Tetragonal Sc5In2Al from first principles

The starting structure is a calculated one from the Alexandria database (agm005964535).

How was it computed?
r2SCAN: meta-GGA DFT (our DFT code), gave the structure
HSE06: hybrid DFT (our DFT code), at the r2SCAN geometry
PBEsol: plane-wave DFT (our DFT code), relaxed for itself
MACE-MPA-0: machine-learned potential, relaxed for itself

Computing times, on virtual CPUs of a shared AMD EPYC server
Method | k-points | One run
r2SCAN (our DFT code) | 8×8×8 | 50 s on 1 CPU
r2SCAN (VASP) | 8×8×8 | not given
PBEsol (our DFT code) | 8×8×8 | 39 s on 1 CPU
r2SCAN+D3(BJ)-ATM (our DFT code) | 8×8×8 | 35 s on 1 CPU
HSE06 (our DFT code) | 8×8×8 | 44 s on 12 CPUs
HISS (our DFT code) | 8×8×8 | 54 s on 12 CPUs
MACE-MPA-0 | n/a | under 1 s on 1 CPU
One run is the wall time to compute the 8-atom cell from scratch, at fixed geometry with those k-points, plus any analysis of its bands, orbitals and charges, which differs between methods.

HSE06 tends to make a metal's bands too wide and its moments too large, so a GGA is often nearer to measurement. The density of states is a broadened average over interpolated bands, and can be 20% or more from the value at the Fermi level itself.

Where are the atoms?
The crystal is tetragonal (I4/mmm). Its primitive cell in extended XYZ format, in Å:
8
Lattice="-4.4281 0 0 0 4.4281 0 -2.214 2.214 -9.036" pbc="T T T"
Al -2.214 2.214 0
Sc 0 0 0
Sc -2.214 4.428 -6.746
Sc -4.428 2.214 -2.29
Sc -4.428 2.214 -6.746
Sc -2.214 4.428 -2.29
In -2.214 2.214 -4.477
In -4.428 4.428 -4.559

What is known of its stability?
At 0 K, PBEsol finds no imaginary vibration at the zone centre.

What does the calculation predict?
Property | Method and value
Formation energy (eV/atom) | r2SCAN gives −0.387, PBEsol gives −0.356, MACE-MPA-0 gives −0.330
Volume per atom (Å³) | r2SCAN gives 22.15, PBEsol gives 21.40, MACE-MPA-0 gives 22.46
Bulk modulus (GPa) | PBEsol gives 70, MACE-MPA-0 gives 62
Density of states at E_F (states/eV per atom) | r2SCAN gives 1.10, HSE06 gives 0.70, PBEsol gives 1.27
Shear modulus (GPa) | PBEsol gives 33, MACE-MPA-0 gives 36
Debye temperature from elasticity (K) | PBEsol gives 317, MACE-MPA-0 gives 336
Highest phonon at Γ (cm⁻¹) | PBEsol gives 245, MACE-MPA-0 gives 216

It has no band gap in r2SCAN, and the states at the Fermi level are mainly Sc d. It has none in HSE06 or HISS either.